Orthorhombic Y3Co2Si3 from first principles

The starting structure is Materials Project mp-1207782.

VASP relaxed the atoms and the lattice in PBE, with PBE PAW potentials (Si, Co, Y_sv), a 520 eV cutoff, Gaussian smearing of 0.1 eV and 7×7×2 k-points along the computed cell's own vectors. The spins are collinear and spin–orbit coupling is left out, so no moment has an orbital part. An atom's moment is the part within a sphere round it, so the atoms' moments needn't add up to the cell's. In a test, a search of spin orders like the one below ended with antiparallel spins for three in four known antiferromagnets, and with parallel ones for seven in eight ferromagnets.

Computing times, on virtual CPUs of a shared server
Method | k-points | Work | Runs | Total CPU time
PBE (VASP) | 7×7×2 | 1 cell of 16 atoms, relaxed | 5 | 3.9 h
A total includes any relaxation, mostly from another method's geometry, and further runs for band edges, spin states, other properties or references, whose cells and meshes can differ.

The PBE formation energy is against the pure elements, each relaxed by the same method, and has no fitted corrections. In a test on known compounds, such values lay typically 0.05 eV per atom from measured enthalpies, and over 0.18 in one case of ten. It doesn't show whether the crystal is stable against other compounds.

The crystal is orthorhombic, Cmcm (No. 63), with a = 4.086 Å, b = 10.461 Å, c = 13.607 Å. These and the sites are of the conventional cell, and the computed one has 16 atoms.

Element | Site | Position | Spin moment in PBE (μB)
Si | 4c | 0, 0.3320, 1/4 | 0.00
Si | 8f | 0, 0.6207, 0.0406 | 0.00
Co | 8f | 0, 0.2154, 0.0793 | 0.00
Y | 4c | 0, 0.6390, 1/4 | 0.00
Y | 8f | 0, 0.0806, 0.6118 | 0.00

Property | Method and value
Net spin moment of the 16-atom cell | PBE gives 0.00 μB
Formation energy | PBE gives −0.760 eV/atom
Volume | PBE gives 18.17 Å³ per atom

In PBE the state given has no atom with a moment of 0.1 μB or more, and no gap or one of under 0.1 eV. Its spins started with sizes of 2.5 μB on Co. The crystal was first relaxed from a start with parallel spins, and two other patterns of signs were then tried at that geometry. The first state is the one given. The nearest other had antiparallel spins that cancel, and lay within 1 meV per atom of Co of it, above or below. So small a difference leaves the true order open. The relaxation kept the symmetry of the atoms and their starting spins. Any distortions of under 0.02 Å were then averaged out.